Relaxed structures from a DFT study of interstitial Cr in CdS (P63mc)

They can include metastable forms and reference structures, such as a clean host or a free molecule. Learned potentials proposed many of the starting structures, and made any amorphous part.

A periodic cell (Cd24CrS24, charge +4, atomic moments summing to 1.9 μB), relaxed in r2SCAN+rVV10:
49
Lattice="8.2872 0 -6.7361 -4.1436 7.1769 -6.7361 4.1436 7.1769 6.7361" pbc="T T T"
Cr 4.725 7.528 -11.91
Cd 4.254 4.748 -10.02
S 4.124 4.78 -7.56
S 1.878 8.388 -7.605
S 6.096 8.412 -7.433
Cd 7.952 2.698 -6.902
Cd 3.947 9.551 -6.755
Cd 6.115 6.019 -6.689
Cd 2.139 6.059 -6.735
Cd 8.227 9.521 -6.658
S 6.942 13.59 -4.604
S 4.258 9.562 -4.254
S 0.228 9.671 -4.256
S 8.514 2.339 -4.224
S 4.177 2.478 -4.231
S 6.217 5.986 -4.184
S 2.135 6.074 -4.234
S -2.009 6.252 -4.212
S 8.305 9.625 -4.166
Cd 6.183 1.333 -3.333
Cd 0.239 4.795 -3.332
Cd 4.148 4.847 -3.325
Cd 8.318 5.012 -3.327
Cd 2.219 8.405 -3.311
Cd 6.278 8.374 -3.315
Cd 3.904 11.777 -3.299
Cd -1.612 8.68 -3.027
S -0.045 4.998 -0.864
S 10.237 8.399 -0.864
S -0.008 11.858 -0.899
S 4.313 11.887 -0.856
S 4.027 4.659 -0.82
S 8.228 4.741 -0.848
S 6.144 8.276 -0.8
S 2.018 8.41 -0.81
S 1.627 0.966 -0.394
Cd 10.324 5.941 -0.306
Cd 6.109 5.869 -0.057
Cd 2.169 12.759 -0.132
Cd 3.9 2.289 0.022
Cd 2.111 6.042 0.011
Cd 4.115 9.491 0.013
Cd 8.154 9.554 -0.043
S 2.13 6.002 2.535
S 6.305 6.055 2.505
S 4.107 9.651 2.569
Cd 6.225 8.461 3.055
Cd 4.221 4.871 3.313
Cd 2.061 8.389 3.345

A periodic cell (Cd24CrS24, charge +2, atomic moments summing to 3.4 μB), relaxed in r2SCAN+rVV10:
49
Lattice="8.2872 0 -6.7361 -4.1436 7.1769 -6.7361 4.1436 7.1769 6.7361" pbc="T T T"
Cr 4.123 7.206 -12.514
S 1.997 8.311 -7.562
S 4.219 4.675 -7.546
S 6.228 8.455 -7.548
Cd 5.95 12.852 -6.886
Cd 2.185 5.937 -6.737
Cd 6.135 6.08 -6.709
Cd -0.062 9.527 -6.706
Cd 4.072 9.461 -6.717
Cd 8.332 9.574 -6.652
Cd 4.243 2.289 -6.648
S -2.312 6.15 -4.404
S 8.28 2.334 -4.312
S 6.372 13.235 -4.338
S 6.153 5.974 -4.198
S 2.037 6.051 -4.225
S 0.051 9.599 -4.182
S 4.217 9.576 -4.205
S 4.091 2.414 -4.133
S 8.364 9.487 -4.115
Cd 8.227 4.772 -3.452
Cd -0.055 4.883 -3.513
Cd 4.218 11.982 -3.492
Cd 2.018 1.236 -3.305
Cd 6.155 1.258 -3.321
Cd 4.071 4.82 -3.333
Cd 6.246 8.345 -3.321
Cd 2.131 8.428 -3.341
Cd -2.006 8.486 -3.311
Cd 8.291 11.852 -3.31
Cd 0.037 11.969 -3.328
Cd 10.427 8.298 -3.235
S -0.046 5.075 -0.978
S 4.356 11.844 -0.951
S 8.046 4.639 -0.921
S 4.048 4.74 -0.802
S 6.311 8.32 -0.788
S 2.11 8.436 -0.811
S 0.01 12.006 -0.756
S 1.925 1.138 -0.723
S 10.587 8.219 -0.609
Cd 2.337 12.98 -0.223
Cd 0.036 2.807 -0.128
Cd 2.085 6.072 0.048
Cd 4.232 9.491 0.039
Cd 6.089 5.954 0.055
S 2.068 5.942 2.591
S 6.247 6.021 2.593
S 4.093 9.628 2.584

A periodic cell (Cd24CrS24, atomic moments summing to 3.3 μB), relaxed in r2SCAN+rVV10:
49
Lattice="8.2872 0 -6.7361 -4.1436 7.1769 -6.7361 4.1436 7.1769 6.7361" pbc="T T T"
Cd 4.078 4.848 -9.974
Cd 6.158 8.519 -10.006
S 1.92 8.385 -7.569
S 4.272 4.82 -7.462
S 6.2 8.44 -7.488
Cd 4.041 9.5 -6.764
Cd 4.026 2.428 -6.688
Cd 8.197 2.479 -6.716
Cd 2.212 6.051 -6.685
Cd 6.303 6.055 -6.691
Cd 8.224 9.709 -6.669
Cr -3.226 6.427 -6.125
S 6.264 13.277 -4.3
S 8.214 2.473 -4.169
S 2.01 6.043 -4.174
S 6.158 6.036 -4.164
S 4.064 9.539 -4.242
S -0.062 9.65 -4.18
S 4.025 2.435 -4.147
S 8.204 9.662 -4.144
S -2.166 6.123 -4.013
Cd 4.206 11.98 -3.608
Cd 6.13 1.273 -3.37
Cd -0.075 4.849 -3.384
Cd 8.234 4.863 -3.351
Cd 10.288 8.471 -3.359
Cd 4.089 4.834 -3.344
Cd 1.983 8.438 -3.33
Cd 6.148 8.427 -3.328
Cd 1.974 1.243 -3.243
S 5.013 11.477 -1.238
S 0.015 4.835 -0.851
S -0.14 12.046 -0.856
S 8.193 4.72 -0.821
S 4.054 4.762 -0.804
S 6.255 8.198 -0.806
S 1.994 8.458 -0.792
S 10.263 8.469 -0.826
S 1.897 1.101 -0.719
Cd 2.986 12.477 -0.317
Cd 10.193 6.049 -0.109
Cd 3.951 2.36 0.025
Cd 2.041 6.049 0.016
Cd 4.192 9.387 0.014
Cd 6.143 5.858 0.078
S 4.093 9.629 2.53
S 6.21 6.025 2.613
S 2.012 6.074 2.551
Cd 4.088 4.866 3.36

A periodic cell (Cd24CrS24, charge +1, atomic moments summing to 4 μB), relaxed in r2SCAN+rVV10:
49
Lattice="8.2872 0 -6.7361 -4.1436 7.1769 -6.7361 4.1436 7.1769 6.7361" pbc="T T T"
Cr 4.15 7.192 -11.725
S 6.212 8.376 -7.55
S 4.138 4.762 -7.547
S 2.045 8.369 -7.547
Cd 2.074 5.975 -6.744
Cd 6.198 5.979 -6.749
Cd 4.127 9.548 -6.743
S 4.116 2.423 -4.217
S 8.291 2.357 -4.234
S -2.099 6.01 -4.23
S 2.074 6.016 -4.218
S 6.212 5.967 -4.222
S 8.299 9.534 -4.214
S 0.045 9.599 -4.212
S 4.182 9.572 -4.217
S 6.262 13.183 -4.234
Cd 2.062 1.216 -3.38
Cd 0.046 4.784 -3.4
Cd 4.131 4.81 -3.375
Cd 8.295 4.828 -3.397
Cd 6.229 8.346 -3.374
Cd 2.111 8.399 -3.371
Cd 4.135 11.944 -3.393
Cd 6.12 1.259 -3.304
Cd -1.965 8.442 -3.306
Cd 8.301 11.852 -3.305
S 8.244 4.747 -0.87
S -0.013 4.826 -0.871
S 4.18 11.931 -0.865
S 2.052 1.191 -0.838
S 4.125 4.778 -0.846
S 2.067 8.375 -0.843
S 6.212 8.35 -0.846
S 10.354 8.355 -0.84
S 0.002 11.96 -0.836
Cd -0.019 2.456 -0.099
Cd 10.299 5.931 -0.099
Cd 2.13 13.12 -0.096
Cd 4.11 2.401 -0.006
Cd 2.074 5.989 -0.016
Cd 6.189 5.965 -0.014
Cd 4.147 9.536 -0.014
Cd 8.274 9.532 -0.012
Cd 0.009 9.567 -0.009
S 2.093 5.967 2.52
S 6.245 6.005 2.521
S 4.135 9.581 2.521
Cd 4.182 4.809 3.356
Cd 2.089 8.355 3.351

A periodic cell (Cd24CrS24, charge +3, atomic moments summing to 2.7 μB), relaxed in r2SCAN+rVV10:
49
Lattice="8.2872 0 -6.7361 -4.1436 7.1769 -6.7361 4.1436 7.1769 6.7361" pbc="T T T"
Cr 4.165 7.208 -12.557
S 4.272 4.715 -7.534
S 1.941 8.35 -7.548
S 6.256 8.558 -7.544
Cd 2.254 5.988 -6.729
Cd 6.162 6.175 -6.729
Cd 4.048 9.46 -6.73
Cd 4.232 2.33 -6.624
Cd -0.096 9.58 -6.631
Cd 8.339 9.711 -6.63
S 8.291 2.147 -4.416
S -2.285 6.181 -4.415
S 6.513 13.318 -4.425
S 6.175 5.964 -4.224
S 2.069 6.103 -4.226
S 4.255 9.575 -4.226
S 4.063 2.431 -4.107
S 8.367 9.519 -4.111
S 0.086 9.694 -4.113
Cd 8.248 4.785 -3.502
Cd 0.027 4.879 -3.505
Cd 4.194 11.949 -3.497
Cd 6.115 1.272 -3.301
Cd 4.087 4.843 -3.33
Cd 6.275 8.336 -3.321
Cd 10.418 8.317 -3.253
Cd -1.939 8.497 -3.298
Cd 2.158 8.466 -3.317
Cd 8.336 11.867 -3.286
Cd 0.081 12.07 -3.256
Cd 2.006 1.246 -3.247
S 8.02 4.618 -0.983
S -0.021 5.156 -0.987
S 4.467 11.843 -0.985
S 4.026 4.761 -0.8
S 6.34 8.318 -0.792
S 2.101 8.536 -0.79
S 1.843 1.119 -0.62
S 10.584 8.25 -0.623
S 0.043 12.254 -0.627
Cd -0.036 2.892 -0.162
Cd 9.991 5.738 -0.164
Cd 2.515 12.992 -0.16
Cd 6.081 5.954 0.036
Cd 2.108 6.157 0.042
Cd 4.275 9.493 0.044
S 2.093 5.94 2.591
S 6.294 6.057 2.585
S 4.107 9.634 2.592

A periodic cell (Cd24CrS24, charge +2, atomic moments summing to 3.4 μB), relaxed in r2SCAN+rVV10:
49
Lattice="8.2872 0 -6.7361 -4.1436 7.1769 -6.7361 4.1436 7.1769 6.7361" pbc="T T T"
Cd 4.111 4.833 -10.134
Cd 6.268 8.349 -9.951
Cd 2.09 8.362 -10.033
S 3.937 4.695 -7.602
S 2.134 8.324 -7.501
S 6.403 8.262 -7.338
Cd 6.034 5.696 -6.891
Cd 8.234 10.039 -6.815
Cd 1.94 5.957 -6.658
Cd -2.041 6.078 -6.664
Cd 0.085 9.527 -6.66
Cd 8.297 2.327 -6.646
Cd 4.203 9.453 -6.598
Cr 8.299 7.28 -5.728
S 6.472 6.135 -4.35
S 8.276 9.585 -4.255
S 4.226 2.449 -4.189
S 6.149 13.158 -4.151
S 8.342 2.328 -4.107
S -2.051 5.987 -4.121
S 2.12 6.042 -4.116
S 4.042 9.578 -4.072
S -0.053 9.67 -4.116
Cd 4.246 4.85 -3.476
Cd 0.047 4.778 -3.367
Cd 2.155 1.275 -3.312
Cd 8.322 4.685 -3.274
Cd 6.153 8.492 -3.29
Cd 10.404 8.487 -3.281
Cd 4.075 11.99 -3.286
Cd 1.958 8.41 -3.227
S 4.359 4.703 -0.937
S -0.049 12.297 -0.942
S 2.124 1.265 -0.784
S 0.002 4.722 -0.809
S 8.337 4.664 -0.771
S 6.106 8.334 -0.796
S 10.312 8.432 -0.786
S 4.047 11.882 -0.754
S 1.802 8.264 -0.611
Cd 2.265 5.702 -0.196
Cd 6.327 5.966 0.041
Cd 8.181 9.505 0.033
Cd 10.249 6.066 0.074
Cd 4.01 9.482 0.068
S 1.879 6.132 2.368
S 6.21 6.072 2.551
S 4.187 9.569 2.578
Cd 4.09 4.939 3.251

A periodic cell (Cd24CrS24, charge +2, atomic moments summing to 3.4 μB), relaxed in r2SCAN+rVV10:
49
Lattice="8.2872 0 -6.7361 -4.1436 7.1769 -6.7361 4.1436 7.1769 6.7361" pbc="T T T"
Cd 2.119 8.257 -9.952
Cd 6.115 8.371 -10.019
S 4.118 4.713 -7.525
S 5.996 8.26 -7.428
S 2.261 8.185 -7.315
Cd 1.825 5.611 -6.912
Cd 6.381 5.742 -6.93
Cd 4.143 9.965 -6.878
Cd 8.178 9.444 -6.716
Cd 0.062 9.405 -6.627
Cr 4.043 7.242 -5.682
S 5.926 6.12 -4.373
S 2.216 6.028 -4.344
S 4.106 9.503 -4.302
S 8.313 9.527 -4.193
S 4.189 2.251 -4.108
S 8.204 2.434 -4.128
S -2.083 5.986 -4.144
S -0.09 9.537 -4.11
S 6.187 13.078 -4.127
Cd 0.036 4.788 -3.485
Cd 8.162 4.883 -3.501
Cd 4.042 11.933 -3.445
Cd 8.299 11.894 -3.352
Cd 4.105 4.616 -3.304
Cd 1.991 8.412 -3.308
Cd 6.245 8.467 -3.295
S 8.202 5.06 -0.958
S 0.143 4.651 -0.938
S 3.883 11.794 -0.91
S 2.121 1.101 -0.773
S 4.176 4.615 -0.802
S 1.971 8.256 -0.82
S 6.175 8.406 -0.803
S 10.385 8.383 -0.804
S -0.134 11.849 -0.783
Cd 2.146 5.877 0.012
Cd 6.077 6.035 0.041
Cd 4.029 9.438 0.026
Cd 0.057 2.295 0.061
Cd 10.347 6.026 0.066
Cd 8.302 9.482 0.09
Cd 1.905 13.082 0.054
S 2.002 6.002 2.522
S 4.186 9.555 2.536
S 6.1 5.938 2.552
Cd 4.027 4.768 3.424
Cd 6.204 8.309 3.43
Cd 2.114 8.38 3.403

A periodic cell (Cd24CrS24, charge +1, atomic moments summing to 4 μB), relaxed in r2SCAN+rVV10:
49
Lattice="8.2872 0 -6.7361 -4.1436 7.1769 -6.7361 4.1436 7.1769 6.7361" pbc="T T T"
S 2.176 8.361 -7.662
S 4.131 4.786 -7.603
S 6.226 8.382 -7.567
Cd 0.123 9.503 -6.887
Cd -2.073 6.018 -6.773
Cd 2.078 5.986 -6.767
Cd 4.176 9.612 -6.753
Cd 8.268 9.624 -6.759
Cd 6.168 5.985 -6.739
S 8.402 2.475 -4.278
S 0.04 9.593 -4.261
S 4.205 2.446 -4.216
S -2.062 5.977 -4.245
S 2.076 6.01 -4.23
S 6.174 6.027 -4.21
S 4.182 9.637 -4.229
S 8.305 9.576 -4.235
S 6.271 13.193 -4.245
Cd 6.282 1.228 -3.464
Cd 2.135 1.243 -3.402
Cd 0.013 4.804 -3.41
Cd 2.166 8.386 -3.419
Cd 6.23 8.418 -3.379
Cd 4.202 12.022 -3.388
Cd 8.308 11.96 -3.393
Cd 4.127 4.818 -3.34
Cd 8.21 4.879 -3.329
Cd -2.014 8.299 -3.329
Cd 0.134 12.043 -3.334
S 2.082 1.239 -0.858
S -0.035 4.822 -0.866
S 6.203 8.388 -0.852
S 10.315 8.374 -0.887
S 2.073 8.496 -0.894
S 4.139 12.007 -0.86
S 4.053 4.788 -0.795
S 8.239 4.821 -0.829
S -0.016 12.009 -0.843
Cd -0.062 2.393 -0.133
Cd 1.982 6.149 -0.108
Cd 6.141 5.999 -0.03
Cd 10.326 5.998 -0.032
Cd 4.171 9.626 -0.02
Cd 8.263 9.586 -0.015
Cr 2.228 3.641 1.614
S 2.08 5.984 2.49
S 6.277 6.036 2.5
S 4.187 9.585 2.514
Cd 2.102 8.435 3.322

A periodic cell (Cd48CrS48, charge +2, atomic moments summing to 3.4 μB), relaxed in r2SCAN+rVV10:
97
Lattice="0 0 13.4722 12.4308 7.1769 0 0 14.3539 0" pbc="T T T"
Cd 8.382 9.489 -0.001
Cr 12.392 7.217 0.917
S 1.809 13.321 2.329
S 10.5 6.107 2.361
S 4.147 2.421 2.498
S 2.066 5.968 2.505
S 6.227 6.047 2.506
S 4.081 9.633 2.488
S 8.249 9.598 2.518
S 12.409 9.555 2.456
S 10.312 13.147 2.513
S 6.154 13.211 2.497
S 12.413 16.736 2.482
S 8.302 16.811 2.496
Cd 4.172 4.811 3.339
Cd 8.318 4.863 3.302
Cd 2.044 8.357 3.329
Cd 4.057 12.034 3.281
Cd 10.344 15.54 3.323
Cd 6.234 15.612 3.344
Cd 2.104 1.311 3.424
Cd 6.157 8.447 3.356
Cd 10.286 8.468 3.434
Cd 8.211 11.988 3.352
Cd 12.406 11.99 3.364
Cd 12.389 19.055 3.425
S 8.308 4.833 5.832
S 4.064 12.018 5.809
S 2.043 1.216 5.922
S 4.134 4.773 5.866
S 2.049 8.396 5.855
S 6.218 8.415 5.882
S 10.358 8.382 5.931
S 8.254 11.941 5.881
S 12.408 11.958 5.889
S 6.182 15.577 5.869
S 10.346 15.573 5.851
S 12.404 19.151 5.921
Cd 6.195 6.004 6.649
Cd 4.123 9.608 6.641
Cd 6.182 13.17 6.646
Cd 8.269 16.774 6.645
Cd 2.07 6 6.661
Cd 10.314 13.18 6.663
Cd 12.412 16.741 6.724
Cd 4.123 2.403 6.759
Cd 10.344 5.996 6.783
Cd 8.287 9.571 6.786
Cd 12.414 9.591 6.784
Cd 2.034 13.186 6.771
S 2.091 6 9.196
S 6.173 5.994 9.187
S 4.16 9.559 9.179
S 6.237 13.151 9.184
S 10.322 13.18 9.198
S 8.263 16.733 9.184
S 4.102 2.367 9.3
S 10.341 5.977 9.32
S 8.35 9.53 9.327
S 12.429 9.59 9.329
S 2.062 13.162 9.309
S 12.425 16.737 9.256
Cd 8.215 4.764 9.963
Cd 2.092 8.378 10.035
Cd 6.215 8.373 10.044
Cd 4.177 11.943 9.965
Cd 12.423 12.041 9.96
Cd 6.214 15.531 10.037
Cd 10.329 15.557 10.045
Cd 4.134 4.784 10.057
Cd 8.284 11.957 10.054
Cd 12.42 19.11 10.083
Cd 2.043 1.189 10.162
Cd 10.415 8.345 10.195
S 8.058 4.666 12.508
S 4.329 11.853 12.509
S 12.414 12.236 12.505
S 4.064 4.715 12.599
S 6.306 8.325 12.591
S 2.107 8.437 12.579
S 8.354 11.876 12.601
S 6.124 15.481 12.583
S 10.313 15.617 12.588
S 12.418 19.165 12.65
S 1.875 1.096 12.769
S 10.589 8.238 12.828
Cd 2.298 12.927 13.263
Cd 10.1 20.04 13.289
Cd 0.027 2.819 13.386
Cd 4.236 9.491 13.437
Cd 6.323 13.115 13.447
Cd 4.063 16.675 13.445
Cd 8.178 16.664 13.446
Cd 12.429 16.725 13.419
Cd 6.089 5.961 13.454
Cd 2.114 6.074 13.451
Cd 10.29 13.252 13.461

A periodic cell (Cd48CrS48, charge +1, atomic moments summing to 4 μB), relaxed in r2SCAN+rVV10:
97
Lattice="0 0 13.4722 12.4308 7.1769 0 0 14.3539 0" pbc="T T T"
Cr 0.005 0.009 1.787
S 0.005 2.374 2.52
S 4.195 2.422 2.512
S 2.087 5.962 2.525
S 6.238 6.003 2.525
S 0.007 9.521 2.515
S 4.127 9.578 2.526
S 8.249 9.598 2.513
S 10.357 13.139 2.526
S 2.057 13.176 2.52
S 6.207 13.18 2.525
S 8.317 16.753 2.525
S 10.389 20.348 2.522
Cd 0.007 4.826 3.374
Cd 4.176 4.808 3.371
Cd 8.264 4.77 3.372
Cd 2.083 8.345 3.372
Cd 6.193 8.388 3.371
Cd 4.18 11.949 3.372
Cd 8.269 11.984 3.371
Cd 10.361 15.523 3.372
Cd 6.25 15.566 3.371
Cd 2.195 1.271 3.454
Cd 10.248 8.444 3.453
Cd 0.01 11.83 3.454
S 2.08 1.203 5.95
S 0.002 4.78 5.896
S 4.152 4.786 5.897
S 8.296 4.79 5.894
S 2.071 8.371 5.898
S 6.216 8.38 5.897
S 10.354 8.379 5.95
S 4.141 11.967 5.894
S 8.284 11.963 5.898
S 10.365 15.548 5.898
S 6.219 15.557 5.897
S 0.004 11.956 5.951
Cd 2.079 5.979 6.725
Cd 6.22 5.988 6.724
Cd 4.141 9.569 6.725
Cd 6.218 13.166 6.725
Cd 10.356 13.157 6.725
Cd 8.295 16.746 6.724
Cd 0.002 2.406 6.761
Cd 4.169 2.408 6.756
Cd 10.352 5.976 6.76
Cd 0.003 9.544 6.756
Cd 8.265 9.584 6.756
Cd 2.086 13.155 6.762
S 0.002 2.393 9.293
S 4.149 2.395 9.284
S 2.08 5.982 9.256
S 6.216 5.984 9.255
S 0.004 9.565 9.284
S 4.146 9.565 9.256
S 8.287 9.571 9.284
S 2.077 13.158 9.293
S 6.223 13.162 9.256
S 10.357 13.16 9.256
S 8.292 16.741 9.255
S 10.362 20.333 9.291
Cd 2.082 1.202 10.103
Cd 0.002 4.804 10.069
Cd 4.148 4.792 10.089
Cd 2.081 8.369 10.09
Cd 6.212 8.371 10.089
Cd 10.353 8.376 10.101
Cd 0.004 11.953 10.101
Cd 4.163 11.953 10.069
Cd 8.289 11.969 10.09
Cd 6.225 15.548 10.089
Cd 10.357 15.547 10.09
Cd 8.274 19.129 10.069
S -0.001 4.848 12.614
S 4.136 4.782 12.626
S 2.075 8.379 12.627
S 6.22 8.366 12.626
S 4.199 11.929 12.614
S 8.296 11.958 12.627
S 6.209 15.544 12.626
S 10.356 15.558 12.627
S 8.234 19.106 12.614
S 2.06 1.191 12.658
S 10.364 8.364 12.655
S 0.002 11.968 12.655
Cd 4.148 2.395 13.444
Cd 0.001 9.559 13.447
Cd 8.28 9.571 13.445
Cd 12.424 9.66 13.373
Cd 2.151 13.111 13.374
Cd 10.284 20.284 13.377
Cd 2.089 5.998 13.462
Cd 6.191 5.984 13.462
Cd 4.152 9.544 13.463
Cd 6.241 13.162 13.462
Cd 10.342 13.177 13.463
Cd 8.277 16.721 13.462

A periodic cell (Cd48CrS48, charge +3, atomic moments summing to 2.7 μB), relaxed in r2SCAN+rVV10:
97
Lattice="0 0 13.4722 12.4308 7.1769 0 0 14.3539 0" pbc="T T T"
Cr 12.418 7.196 0.906
S 10.598 6.143 2.314
S 12.414 9.308 2.315
S 1.815 13.328 2.312
S 4.166 2.437 2.503
S 2.074 5.951 2.486
S 6.248 6.046 2.487
S 4.076 9.611 2.489
S 8.246 9.61 2.502
S 10.332 13.123 2.484
S 6.167 13.224 2.482
S 12.421 16.735 2.505
S 8.337 16.778 2.483
Cd 8.27 4.796 3.315
Cd 4.136 11.99 3.311
Cd 12.418 11.983 3.311
Cd 2.166 1.29 3.448
Cd 4.187 4.825 3.354
Cd 2.045 8.342 3.357
Cd 6.166 8.44 3.354
Cd 8.219 11.998 3.352
Cd 10.369 15.513 3.355
Cd 6.246 15.616 3.353
Cd 10.236 8.452 3.451
Cd 12.425 19.038 3.453
S 8.328 4.837 5.827
S 12.415 11.924 5.824
S 4.079 12.02 5.823
S 2.049 1.22 5.931
S 4.135 4.786 5.87
S 2.035 8.406 5.873
S 6.223 8.416 5.87
S 10.352 8.388 5.932
S 8.267 11.956 5.868
S 6.183 15.595 5.869
S 10.375 15.583 5.871
S 12.423 19.175 5.935
Cd 2.055 5.999 6.644
Cd 6.207 6.008 6.644
Cd 4.128 9.598 6.641
Cd 6.201 13.188 6.642
Cd 10.341 13.177 6.642
Cd 8.281 16.769 6.646
Cd 4.128 2.418 6.772
Cd 10.355 6.005 6.792
Cd 8.277 9.589 6.777
Cd 12.414 9.584 6.79
Cd 2.056 13.193 6.793
Cd 12.421 16.775 6.777
S 2.076 6.043 9.178
S 6.165 6.003 9.178
S 4.157 9.562 9.176
S 6.247 13.183 9.177
S 10.328 13.222 9.177
S 8.255 16.733 9.18
S 4.077 2.39 9.315
S 10.332 5.99 9.339
S 8.334 9.56 9.319
S 12.416 9.614 9.337
S 2.082 13.18 9.339
S 12.423 16.84 9.319
Cd 8.2 4.762 9.938
Cd 4.21 11.944 9.935
Cd 12.416 12.074 9.937
Cd 4.111 4.817 10.035
Cd 2.076 8.417 10.034
Cd 6.212 8.378 10.035
Cd 8.297 11.988 10.034
Cd 6.192 15.559 10.037
Cd 10.341 15.595 10.036
Cd 2.022 1.207 10.168
Cd 10.387 8.37 10.167
Cd 12.426 19.214 10.166
S 8.001 4.65 12.488
S 4.404 11.827 12.486
S 12.414 12.296 12.487
S 4.006 4.748 12.585
S 6.314 8.322 12.584
S 2.064 8.535 12.583
S 8.401 11.919 12.582
S 6.078 15.499 12.585
S 10.34 15.715 12.585
S 1.82 1.091 12.819
S 10.575 8.252 12.819
S 12.425 19.436 12.822
Cd 9.957 5.757 13.305
Cd 12.394 10.047 13.303
Cd 2.467 12.97 13.3
Cd 6.044 5.96 13.438
Cd 2.095 6.164 13.436
Cd 4.245 9.477 13.44
Cd 6.365 13.136 13.431
Cd 10.304 13.343 13.434
Cd 8.152 16.651 13.432
Cd 4.036 2.372 13.461
Cd 8.359 9.537 13.457
Cd 12.42 16.872 13.462

A periodic cell (Cd24CrS24, charge +2, atomic moments summing to 3.4 μB), relaxed in r2SCAN+rVV10:
49
Lattice="8.2872 0 -6.7361 -4.1436 7.1769 -6.7361 4.1436 7.1769 6.7361" pbc="T T T"
Cd 6.146 8.448 -10.063
Cd 4.035 4.818 -10.02
S 6.307 8.328 -7.553
S 2.138 8.387 -7.551
S 4.205 4.741 -7.478
Cd 6.361 5.91 -6.863
Cd 8.24 2.287 -6.671
Cd 2.132 6.009 -6.736
Cd 4.237 9.508 -6.69
Cd 8.316 9.586 -6.669
Cd 6.158 13.134 -6.652
Cd 0.083 9.463 -6.637
S 6.485 6.077 -4.316
S 8.236 2.464 -4.177
S -2.255 6.081 -4.233
S 2.125 6.06 -4.17
S 4.253 9.503 -4.163
S 0 9.507 -4.145
S 8.405 9.636 -4.134
S 6.141 13.247 -4.119
S 3.94 2.505 -4.009
Cd 4.4 5.071 -3.58
Cd -0.145 5.11 -3.527
Cd 6.137 1.31 -3.332
Cd 8.463 4.83 -3.339
Cd 6.359 8.419 -3.303
Cd 2.144 8.454 -3.267
Cd -0.068 11.877 -3.3
Cd 4.208 11.859 -3.289
Cr 2.137 3.524 -2.349
S 3.978 4.637 -1.006
S 0.258 4.667 -0.967
S 2.086 1.192 -0.89
S 8.294 4.711 -0.833
S 6.166 8.261 -0.76
S -0.055 11.966 -0.791
S 10.269 8.37 -0.709
S 2.157 8.465 -0.732
S 4.18 11.958 -0.743
Cd 6.15 5.818 -0.14
Cd 2.049 13.113 -0.029
Cd 2.142 6.098 0.081
Cd 8.176 9.536 0.12
Cd 4.226 9.6 0.19
S 6.207 5.644 2.403
S 2.189 6.126 2.581
S 4.405 9.709 2.798
Cd 6.238 7.898 3.284
Cd 2.193 8.51 3.507

A periodic cell (Cd48CrS48, charge +2, atomic moments summing to 3.4 μB), relaxed in r2SCAN+rVV10:
97
Lattice="0 0 13.4722 12.4308 7.1769 0 0 14.3539 0" pbc="T T T"
Cd 8.24 9.488 0.008
Cd 2.056 13.084 0.012
Cd 6.251 13.119 0
Cd 8.32 16.651 0.001
Cd 2.077 6.046 0.061
Cd 12.382 9.442 0.067
Cd 4.172 16.609 0.066
S 6.161 5.898 2.443
S 10.4 13.073 2.449
S 10.336 5.979 2.522
S 4.147 9.524 2.5
S 8.294 9.514 2.529
S 2.061 13.119 2.535
S 6.22 13.151 2.524
S 8.263 16.682 2.524
S 12.417 16.697 2.498
S 0.014 2.357 2.566
S 2.07 5.949 2.559
S 4.111 16.702 2.566
Cd 6.212 8.3 3.295
Cd 4.159 11.915 3.316
Cd 8.288 11.926 3.304
Cd 10.351 15.477 3.295
Cd 8.269 19.094 3.291
Cd 12.393 19.089 3.312
Cd 0.007 4.746 3.412
Cd 4.132 4.734 3.407
Cd 2.068 8.366 3.352
Cd 10.366 8.353 3.417
Cd 2.058 15.488 3.425
Cd 6.19 15.522 3.417
S 6.23 8.344 5.833
S 4.167 11.911 5.849
S 8.234 11.935 5.839
S 10.323 15.52 5.831
S 8.32 19.106 5.83
S 12.377 19.083 5.846
S 4.139 4.753 5.947
S 2.062 8.387 5.881
S 12.421 11.941 5.948
S 10.41 8.395 5.958
S 2.053 15.486 5.969
S 6.139 15.566 5.958
Cd 6.265 5.956 6.608
Cd 2.054 13.031 6.594
Cd 10.293 13.133 6.619
Cd 2.069 6.009 6.666
Cd 4.171 9.53 6.686
Cd 8.277 9.552 6.683
Cd 6.192 13.146 6.707
Cd 8.271 16.723 6.677
Cd 12.383 16.702 6.69
Cd 10.354 20.329 6.701
Cd 0.046 2.395 6.821
Cd 4.068 2.382 6.813
S 2.065 12.842 9.145
S 2.076 6 9.235
S 6.417 6.072 9.154
S 10.426 6.066 9.247
S 4.199 9.503 9.227
S 8.372 9.62 9.228
S 10.154 13.246 9.163
S 12.377 16.673 9.232
S 8.19 16.792 9.225
S 6.142 13.24 9.25
S 0.225 2.507 9.444
S 3.9 2.502 9.442
Cd 4.348 5.052 9.882
Cd 12.233 12.249 9.893
Cd 2.056 15.086 10.018
Cd 2.077 8.422 10.065
Cd 6.32 8.431 10.086
Cd 10.445 8.46 10.11
Cd 4.207 11.864 10.105
Cd 8.159 11.981 10.099
Cd 6.115 15.635 10.104
Cd 10.248 15.61 10.081
Cd 12.355 19.037 10.101
Cd 8.407 19.155 10.09
Cr 2.067 3.508 11.02
S 0.211 4.616 12.443
S 3.926 4.608 12.438
S 6.177 8.277 12.609
S 10.33 8.332 12.627
S 2.069 8.37 12.594
S 4.157 11.946 12.632
S 8.308 11.884 12.622
S 10.387 15.45 12.605
S 2.059 15.511 12.567
S 6.226 15.505 12.621
S 8.25 19.05 12.615
S 12.39 19.118 12.628
Cd 6.144 5.865 13.383
Cd 10.423 13.041 13.39
Cd 12.42 16.724 13.446
Cd 4.144 9.553 13.451
Cd 10.297 20.296 13.469
